Relaxed structures: WMo3N4

The amount of O in WMo3N4 was varied, by putting it in place of one N atom (next to 3 Mo and 3 W) in cells of 32 and 8 atoms. In each cell the atoms and the lattice relaxed.

O substituting for N (next to 3 Mo and 3 W) in WMo3N4 (P-6m2), 6.25% O, relaxed in PBEsol (VASP):
{"group": "P3m1", "cell": {"a": 5.674, "c": 11.403}, "sites": [["Mo", "1b", "1/3", "2/3", 0.2523], ["Mo", "1b", "1/3", "2/3", 0.5], ["Mo", "1b", "1/3", "2/3", 0.7464], ["Mo", "3d", 0.3322, 0.1661, 0.5013], ["Mo", "3d", 0.3328, 0.1664, 0.748], ["Mo", "3d", 0.3421, 0.171, 0.2571], ["N", "1a", 0, 0, 0.8805], ["N", "1c", "2/3", "1/3", 0.3768], ["N", "1c", "2/3", "1/3", 0.6206], ["N", "3d", 0.1665, 0.333, 0.3794], ["N", "3d", 0.1669, 0.3337, 0.6217], ["N", "3d", 0.5006, 0.0012, 0.1185], ["N", "3d", 0.5007, 0.0014, 0.8796], ["O", "1a", 0, 0, 0.1138], ["W", "1b", "1/3", "2/3", 0.9996], ["W", "3d", 0.3381, 0.169, 0.9979]]}

O substituting for N (next to 3 Mo and 3 W) in WMo3N4 (P-6m2), 25% O, relaxed in PBEsol (VASP) (doubtful):
8
Lattice="2.8281 0 0 -1.4141 2.4492 0 0 0 12.9034" pbc="T T T"
O 0 1.633 0.775
Mo 0 0 3.98
N 1.414 0.816 5.331
Mo 0 0 6.751
N 1.414 0.816 8.131
Mo 0 0 9.565
N 0 1.633 11.097
W 0 0 12.435
